Relaxed structures: Fe4Rh4Ni5

One point defect at a time was put into Fe4Rh4Ni5: Ni-on-Fe antisite; Fe-on-Rh antisite; Ni-on-Rh antisite. The perfect cell has 26 atoms. Its lattice was held, and the atoms relaxed.

Fe4Rh4Ni5 (P-1), spin-polarized, relaxed in r2SCAN:
{"group": "P-1", "cell": {"a": 3.704, "b": 6.806, "c": 6.806, "alpha": 85.75, "beta": 74.21, "gamma": 74.21}, "sites": [["Fe", "2i", 0.143, 0.0796, 0.6346], ["Fe", "2i", 0.2225, 0.6346, 0.9204], ["Ni", "1a", 0, 0, 0], ["Ni", "2i", 0.3177, 0.139, 0.2256], ["Ni", "2i", 0.4566, 0.2256, 0.8611], ["Rh", "2i", 0.0908, 0.53, 0.2885], ["Rh", "2i", 0.379, 0.7116, 0.53]]}

A neutral Ni-on-Fe antisite in Fe4Rh4Ni5 (P-1), 26-atom cell, spin-polarized, relaxed in r2SCAN:
26
Lattice="-4.6312 4.6312 1.8521 4.6312 4.6312 1.8521 0 0 -7.4082" pbc="T T T"
Ni 0.4 1.699 -5.575
Fe 2.573 3.275 -5.591
Rh -1.151 3.818 -5.55
Fe -1.31 2.058 -3.716
Rh 0.849 3.511 -3.708
Ni -2.941 4.24 -3.708
Ni 2.948 5.02 -3.707
Rh -0.832 5.739 -3.698
Fe 1.31 7.19 -3.698
Rh -1.113 3.789 -1.858
Ni 4.612 4.621 -1.85
Rh 1.128 5.464 -1.854
Fe -2.581 5.953 -1.851
Ni 0.405 1.688 -1.835
Fe 2.541 3.271 -1.814
Ni -0.407 7.567 -1.848
Fe -1.339 2.059 0.009
Rh 0.789 3.533 0.006
Ni -2.941 4.234 0.007
Ni 2.945 5.032 0.003
Rh -0.819 5.741 -0.008
Fe 1.332 7.212 -0.005
Ni -2.523 6.042 1.848
Ni -0.394 7.555 1.848
Ni -4.611 4.646 1.85
Rh 1.127 5.454 1.854

A neutral Ni-on-Fe antisite in Fe4Rh4Ni5 (P-1), 26-atom cell, spin-polarized, relaxed in PBEsol:
26
Lattice="-4.5935 4.5935 1.8182 4.5935 4.5935 1.8182 0 0 -7.2727" pbc="T T T"
Ni 0.381 1.699 -5.456
Fe 2.534 3.225 -5.489
Ni -4.581 4.595 -5.453
Rh -1.142 3.823 -5.449
Fe -1.324 2.045 -3.641
Rh 0.801 3.476 -3.638
Ni -2.909 4.199 -3.631
Ni 2.912 4.98 -3.64
Rh -0.78 5.707 -3.63
Fe 1.341 7.127 -3.632
Ni 0.387 1.687 -1.817
Fe 2.51 3.218 -1.781
Rh -1.113 3.805 -1.824
Ni 4.579 4.586 -1.82
Rh 1.114 5.387 -1.817
Fe -2.551 5.925 -1.82
Ni -0.396 7.496 -1.819
Fe -1.347 2.049 0.005
Rh 0.758 3.493 0.005
Ni -2.91 4.194 -0.006
Ni 2.912 4.982 0.004
Rh -0.777 5.706 -0.008
Fe 1.347 7.147 -0.005
Rh 1.122 5.38 1.816
Ni -2.488 6.009 1.819
Ni -0.376 7.49 1.819

A neutral Fe-on-Rh antisite in Fe4Rh4Ni5 (P-1), 26-atom cell, spin-polarized, relaxed in r2SCAN:
26
Lattice="-4.6312 4.6312 1.8521 4.6312 4.6312 1.8521 0 0 -7.4082" pbc="T T T"
Ni 0.414 1.7 -5.558
Fe 2.584 3.304 -5.557
Rh -1.133 3.775 -5.558
Ni -0.003 0.01 -3.701
Fe -1.322 2.071 -3.702
Rh 0.85 3.533 -3.724
Ni -2.946 4.225 -3.703
Ni 2.932 5.054 -3.742
Rh -0.817 5.74 -3.704
Fe 1.314 7.192 -3.724
Ni 0.417 1.689 -1.851
Fe 2.578 3.312 -1.851
Rh 1.143 5.472 -1.851
Rh -1.11 3.787 -1.848
Fe -2.562 5.951 -1.848
Ni -0.405 7.579 -1.849
Ni 0.007 0.011 -0.003
Fe -1.35 2.058 -0.002
Rh 0.847 3.525 0.02
Ni -2.943 4.214 0
Ni 2.925 5.059 0.038
Rh -0.812 5.743 -0.002
Fe 1.328 7.201 0.02
Fe 1.013 5.411 1.848
Fe -2.541 5.955 1.847
Ni -0.408 7.579 1.85

A neutral Fe-on-Rh antisite in Fe4Rh4Ni5 (P-1), 26-atom cell, spin-polarized, relaxed in PBEsol:
26
Lattice="-4.5935 4.5935 1.8182 4.5935 4.5935 1.8182 0 0 -7.2727" pbc="T T T"
Ni 0.386 1.684 -5.452
Fe 2.552 3.251 -5.458
Rh -1.116 3.811 -5.458
Rh 0.799 3.499 -3.665
Ni 2.895 4.983 -3.667
Fe 1.342 7.125 -3.661
Fe -1.346 2.054 -3.635
Ni -2.912 4.199 -3.635
Rh -0.764 5.706 -3.649
Ni 0.383 1.687 -1.82
Fe 2.545 3.255 -1.814
Rh -1.107 3.805 -1.816
Ni 4.587 4.596 -1.815
Rh 1.134 5.38 -1.817
Fe -2.54 5.939 -1.819
Ni -0.389 7.503 -1.813
Fe -1.376 2.042 -0.001
Rh 0.793 3.489 0.029
Ni -2.908 4.216 -0.002
Ni 2.893 4.977 0.031
Rh -0.768 5.703 0.012
Fe 1.349 7.129 0.025
Ni -4.59 4.595 1.815
Fe 1.063 5.369 1.816
Fe -2.535 5.936 1.819
Ni -0.372 7.495 1.813

A neutral Ni-on-Rh antisite in Fe4Rh4Ni5 (P-1), 26-atom cell, spin-polarized, relaxed in r2SCAN:
26
Lattice="-4.6312 4.6312 1.8521 4.6312 4.6312 1.8521 0 0 -7.4082" pbc="T T T"
Ni 0.395 1.69 -5.557
Fe 2.56 3.331 -5.555
Rh -1.124 3.785 -5.561
Ni -4.624 4.626 -5.557
Fe -1.327 2.067 -3.699
Rh 0.838 3.536 -3.727
Ni -2.941 4.221 -3.701
Ni 2.921 5.045 -3.729
Rh -0.819 5.749 -3.732
Fe 1.332 7.175 -3.743
Ni 0.407 1.702 -1.851
Fe 2.567 3.306 -1.853
Ni 4.628 4.632 -1.851
Rh 1.119 5.473 -1.851
Fe -2.553 5.96 -1.859
Ni -0.398 7.571 -1.855
Rh -1.12 3.797 -1.845
Fe -1.351 2.04 -0.005
Rh 0.835 3.534 0.024
Ni -2.938 4.234 -0.002
Ni 2.926 5.039 0.023
Rh -0.814 5.753 0.027
Fe 1.327 7.178 0.038
Ni 1.109 5.443 1.849
Fe -2.572 5.965 1.859
Ni -0.383 7.562 1.855

A neutral Ni-on-Rh antisite in Fe4Rh4Ni5 (P-1), 26-atom cell, spin-polarized, relaxed in PBEsol:
26
Lattice="-4.5935 4.5935 1.8182 4.5935 4.5935 1.8182 0 0 -7.2727" pbc="T T T"
Ni 0.378 1.683 -5.456
Fe 2.528 3.274 -5.455
Rh -1.114 3.811 -5.459
Rh 0.793 3.497 -3.663
Ni 2.887 4.986 -3.66
Rh -0.771 5.713 -3.658
Fe 1.35 7.115 -3.67
Fe -1.343 2.058 -3.633
Ni -2.908 4.197 -3.633
Ni 0.004 9.179 -3.638
Ni 0.387 1.695 -1.817
Fe 2.54 3.249 -1.818
Rh -1.113 3.813 -1.815
Ni 4.584 4.594 -1.816
Rh 1.125 5.385 -1.817
Fe -2.534 5.935 -1.823
Ni -0.386 7.498 -1.818
Fe -1.364 2.032 -0.003
Rh 0.79 3.493 0.026
Ni -2.907 4.208 -0.003
Ni 2.891 4.983 0.024
Rh -0.77 5.71 0.023
Fe 1.342 7.115 0.034
Ni 1.122 5.376 1.817
Fe -2.546 5.937 1.823
Ni -0.375 7.49 1.819
